Crystal record: ScRh3Co3P4 (P-6m2)

The starting structure is that of ScRh6P4 (P-6), with the Rh on one of its sites replaced by Co.

Method
VASP relaxed the atoms and the lattice in PBE, with PBE PAW potentials (P, Sc_sv, Co, Rh_pv), a 520 eV cutoff, Gaussian smearing of 0.1 eV and 5×5×8 k-points along the computed cell's own vectors. The spins are collinear and spin–orbit coupling is left out, so no moment has an orbital part. An atom's moment is the part within a sphere round it, so the atoms' moments needn't add up to the cell's.

Computing times, on virtual CPUs of a shared server
Method | k-points | Work | Runs | Total CPU time
PBE (VASP) | 5×5×8 | 1 cell of 11 atoms, relaxed | 6 | 5.2 h
A total includes any relaxation, mostly from another method's geometry, and further runs for band edges, spin states, other properties or references, whose cells and meshes can differ.

The PBE formation energy is against the pure elements, each relaxed by the same method, and has no fitted corrections. In a test on known compounds, such values lay typically 0.05 eV per atom from measured enthalpies, and over 0.18 in one case of ten. It doesn't show whether the crystal is stable against other compounds.

Structure
The crystal is hexagonal (P-6m2). Its 11-atom cell in POSCAR format:
ScRh3Co3P4
1.0
6.8487 0 0
-3.4244 5.9312 0
0 0 3.4778
P Sc Co Rh
4 1 3 3
Direct
0.6667 0.3333 0
0.1947 0.3894 0.5
0.1947 0.8053 0.5
0.6106 0.8053 0.5
0 0 0
0.4613 0.9227 0
0.4613 0.5387 0
0.0773 0.5387 0
0.805 0.61 0.5
0.805 0.195 0.5
0.39 0.195 0.5

Spin moments in μB, in the same order of atoms:
PBE: 0.00 0.00 0.00 0.00 0.00 0.00 0.00 0.00 0.00 0.00 0.00

Results
Net spin moment of the 11-atom cell: PBE gives 0.00 μB
Formation energy: PBE gives −0.792 eV/atom
Volume: PBE gives 12.84 Å³ per atom

In PBE the state given has no atom with a moment of 0.1 μB or more, and no gap or one of under 0.1 eV. Its spins started with sizes of 2.5 μB on Co. The crystal was first relaxed from a start with parallel spins, and two other patterns of signs were then tried at that geometry. Both ended with much the same moments as the first. An order that wasn't tried may lie lower. The relaxation kept the symmetry of the atoms and their starting spins. Any distortions of under 0.02 Å were then averaged out. The crystal started in the space group P-6 and ended in P-6m2.